Relaxed structures: Pb7Se3Te4

In Pb7Se3Te4, one Pb atom in 21 (site 2 of 7) was replaced by Cd or Bi. All runs used one cell of 42 atoms, in which the atoms and the lattice relaxed.

Pb7Se3Te4 (Cm), relaxed in PBEsol:
{"group": "Cm", "cell": {"a": 7.704, "b": 4.453, "c": 25.571, "beta": 95.84}, "sites": [["Pb", "2a", 0.0761, 0, 0.2272], ["Pb", "2a", 0.1419, 0.5, 0.926], ["Pb", "2a", 0.2144, 0, 0.6433], ["Pb", "2a", 0.2866, 0.5, 0.3596], ["Pb", "2a", 0.3589, 0, 0.0764], ["Pb", "2a", 0.4249, 0.5, 0.7753], ["Pb", "2a", 0.4972, 0, 0.4921], ["Se", "2a", 0.0697, 0.5, 0.7096], ["Se", "2a", 0.1419, 0, 0.4261], ["Se", "2a", 0.4312, 0, 0.2929], ["Te", "2a", 0.0004, 0, 0.0012], ["Te", "2a", 0.2174, 0.5, 0.1515], ["Te", "2a", 0.2834, 0, 0.8509], ["Te", "2a", 0.3559, 0.5, 0.5679]]}

Cd substituting for Pb (site 2 of 7) in Pb7Se3Te4 (Cm), 1 in 21, relaxed in PBEsol:
42
Lattice="6.6613 3.8405 -0.0009 0 7.681 -0.0018 0 -2.5662 25.3411" pbc="T T T"
Pb 0 2.545 1.839
Pb 4.453 2.564 1.84
Pb 2.208 6.405 1.839
Te 2.226 1.288 3.744
Te 0 5.117 3.746
Te 4.436 5.128 3.743
Pb 0 -0.003 5.68
Pb 2.222 3.837 5.686
Pb 4.44 7.678 5.685
Se 0 2.566 7.349
Se 2.217 6.405 7.35
Se 4.444 2.565 7.351
Pb 2.22 1.272 9.054
Pb 0 5.114 9.058
Pb 4.441 5.112 9.053
Te 0 0.002 10.967
Te 2.221 3.843 10.968
Te 4.44 7.684 10.967
Pb 0 2.54 12.914
Pb 4.43 2.558 12.913
Pb 2.231 6.398 12.912
Se 2.222 1.287 14.577
Se 0 5.12 14.597
Se 4.439 5.127 14.576
Pb 0 -0.021 16.304
Pb 2.216 3.831 16.3
Pb 4.445 7.672 16.299
Se 4.562 2.491 18.006
Se 0 2.698 18.008
Se 2.099 6.332 18.005
Pb 2.217 1.269 19.615
Cd 0 5.111 19.557
Pb 4.444 5.11 19.614
Te 0 -0.117 21.405
Te 2.124 3.894 21.406
Te 4.537 7.735 21.405
Pb 0 2.515 23.344
Pb 4.404 2.572 23.345
Pb 2.257 6.413 23.344
Te 0 5.119 25.215
Te 2.221 1.276 25.272
Te 4.44 5.117 25.271

Bi substituting for Pb (site 2 of 7) in Pb7Se3Te4 (Cm), 1 in 21, relaxed in PBEsol (doubtful: the k-mesh, or the interpolation on it, may be too coarse):
42
Lattice="6.6291 3.8464 -0.0156 0 7.6927 -0.0312 0 -2.6677 25.6646" pbc="T T T"
Pb 0 2.56 1.914
Pb 4.416 2.552 1.907
Pb 2.213 6.398 1.891
Te 2.207 1.265 3.803
Te 0 5.116 3.783
Te 4.423 5.111 3.787
Pb 4.418 7.666 5.747
Pb 0 -0.025 5.778
Pb 2.211 3.82 5.762
Se 0 2.534 7.431
Se 4.418 2.534 7.431
Se 2.211 6.38 7.415
Pb 0 5.09 9.142
Pb 4.419 5.092 9.144
Pb 2.21 1.246 9.16
Te 0 -0.045 11.091
Te 2.208 3.805 11.073
Te 4.421 7.652 11.057
Pb 0 2.502 13.014
Pb 4.416 2.515 13.02
Pb 2.213 6.361 13.004
Se 2.214 1.227 14.727
Se 0 5.073 14.73
Se 4.416 5.073 14.711
Pb 0 -0.068 16.412
Pb 2.21 3.782 16.402
Pb 4.42 7.629 16.387
Se 2.143 6.3 18.139
Se 4.486 2.454 18.155
Se 0 2.568 18.163
Pb 2.208 1.205 19.815
Bi 0 5.054 19.827
Pb 4.421 5.051 19.8
Te 0 -0.135 21.708
Te 2.174 3.777 21.702
Te 4.455 7.624 21.686
Pb 0 2.473 23.712
Pb 4.414 2.467 23.705
Pb 2.215 6.313 23.69
Te 2.209 1.177 25.591
Te 0 5.022 25.571
Te 4.42 5.024 25.575
